Relaxed structures: AgBiPI

In AgBiPI, every Ag atom was replaced by Na, Cu or Au. Each began in the structure of AgBiPI, and the atoms and the lattice relaxed within its symmetry.

AgBiPI (R3m), relaxed in r2SCAN (GPAW):
{"group": "R3m", "cell": {"a": 4.102, "c": 22.542}, "sites": [["Ag", "3a", 0, 0, 0.9881], ["Bi", "3a", 0, 0, 0.5219], ["I", "3a", 0, 0, 0.7377], ["P", "3a", 0, 0, 0.2524]]}

AgBiPI (R3m), relaxed in LDA (SIESTA):
{"group": "R3m", "cell": {"a": 4.068, "c": 21.172}, "sites": [["Ag", "3a", 0, 0, 0.0161], ["Bi", "3a", 0, 0, 0.4796], ["I", "3a", 0, 0, 0.2619], ["P", "3a", 0, 0, 0.7423]]}

NaBiPI (R3m), relaxed in r2SCAN (GPAW):
{"group": "R3m", "cell": {"a": 4.165, "c": 23.709}, "sites": [["Bi", "3a", 0, 0, 0.4803], ["I", "3a", 0, 0, 0.2571], ["Na", "3a", 0, 0, 0.0067], ["P", "3a", 0, 0, 0.7559]]}

NaBiPI (R3m), relaxed in LDA (SIESTA):
{"group": "R3m", "cell": {"a": 4.113, "c": 22.915}, "sites": [["Bi", "3a", 0, 0, 0.4819], ["I", "3a", 0, 0, 0.2565], ["Na", "3a", 0, 0, 0.0078], ["P", "3a", 0, 0, 0.7538]]}

CuBiPI (R3m), relaxed in PBEsol (VASP):
{"group": "R3m", "cell": {"a": 4.011, "c": 21.538}, "sites": [["Bi", "3a", 0, 0, 0.4741], ["Cu", "3a", 0, 0, 0.0581], ["I", "3a", 0, 0, 0.2453], ["P", "3a", 0, 0, 0.7225]]}

CuBiPI (R3m), relaxed in LDA (SIESTA):
{"group": "R3m", "cell": {"a": 3.992, "c": 20.839}, "sites": [["Bi", "3a", 0, 0, 0.4756], ["Cu", "3a", 0, 0, 0.0545], ["I", "3a", 0, 0, 0.2509], ["P", "3a", 0, 0, 0.7189]]}

AuBiPI (R3m), relaxed in LDA (SIESTA):
{"group": "R3m", "cell": {"a": 4.201, "c": 20.83}, "sites": [["Au", "3a", 0, 0, 0.938], ["Bi", "3a", 0, 0, 0.5228], ["I", "3a", 0, 0, 0.7509], ["P", "3a", 0, 0, 0.2882]]}

NaBiPI (R3m), held on the lattice of AgBiPI, relaxed in PBEsol (VASP):
{"group": "R3m", "cell": {"a": 4.073, "c": 21.477}, "sites": [["Bi", "3a", 0, 0, 0.4816], ["I", "3a", 0, 0, 0.2572], ["Na", "3a", 0, 0, 0.0097], ["P", "3a", 0, 0, 0.7515]]}

NaBiPI (R3m), held on the lattice of AgBiPI, relaxed in LDA (SIESTA):
{"group": "R3m", "cell": {"a": 4.066, "c": 21.193}, "sites": [["Bi", "3a", 0, 0, 0.518], ["I", "3a", 0, 0, 0.7413], ["Na", "3a", 0, 0, 0.9905], ["P", "3a", 0, 0, 0.2502]]}
